Relaxed structures: WSi2

Films of WSi2 with (110) faces were cut to different thicknesses. Each has the bulk's composition, and bare surfaces. The in-plane lattice was held at the bulk's, and all atoms relaxed.

The (110) surface of WSi2 (I4/mmm), 4.6 Å film, relaxed in PBE (Quantum ESPRESSO):
6
Lattice="4.547 -0.0003 0 -2.2561 3.9478 0 0 0 15.2834" pbc="T T F"
Si 3.434 0.646 6.415
Si -1.143 3.302 6.415
W 1.145 1.974 6.664
W 0 0 8.619
Si 2.259 1.328 8.868
Si 0.032 2.62 8.868

The (110) surface of WSi2 (I4/mmm), 6.9 Å film, relaxed in PBE (Quantum ESPRESSO):
9
Lattice="4.547 -0.0003 0 -2.2561 3.9478 0 0 0 17.5668" pbc="T T F"
Si 3.447 0.638 6.447
Si -1.156 3.31 6.447
W 1.145 1.974 6.634
W 0 0 8.783
Si 2.275 1.318 8.783
Si 0.016 2.63 8.783
W 1.145 1.974 10.932
Si 3.447 0.638 11.12
Si -1.156 3.31 11.12

The (110) surface of WSi2 (I4/mmm), 9.1 Å film, relaxed in PBE (Quantum ESPRESSO):
12
Lattice="4.547 -0.0003 0 -2.2561 3.9478 0 0 0 19.8502" pbc="T T F"
Si 3.454 0.634 6.442
Si -1.163 3.313 6.442
W 1.145 1.974 6.629
W 0 0 8.802
Si 2.279 1.316 8.769
Si 0.012 2.631 8.769
W 1.145 1.974 11.049
Si 3.414 0.657 11.081
Si -1.123 3.29 11.081
W 0 0 13.221
Si 2.239 1.339 13.408
Si 0.052 2.608 13.408

The (110) surface of WSi2 (I4/mmm), 11.4 Å film, relaxed in PBE (Quantum ESPRESSO):
15
Lattice="4.547 -0.0003 0 -2.2561 3.9478 0 0 0 22.1335" pbc="T T F"
Si 3.452 0.635 6.456
Si -1.161 3.312 6.456
W 1.145 1.974 6.618
W 0 0 8.816
Si 2.273 1.319 8.763
Si 0.018 2.628 8.763
Si 3.409 0.66 11.067
W 1.145 1.974 11.067
Si -1.118 3.288 11.067
W 0 0 13.318
Si 2.273 1.319 13.371
Si 0.018 2.628 13.371
W 1.145 1.974 15.516
Si 3.452 0.635 15.678
Si -1.161 3.312 15.678
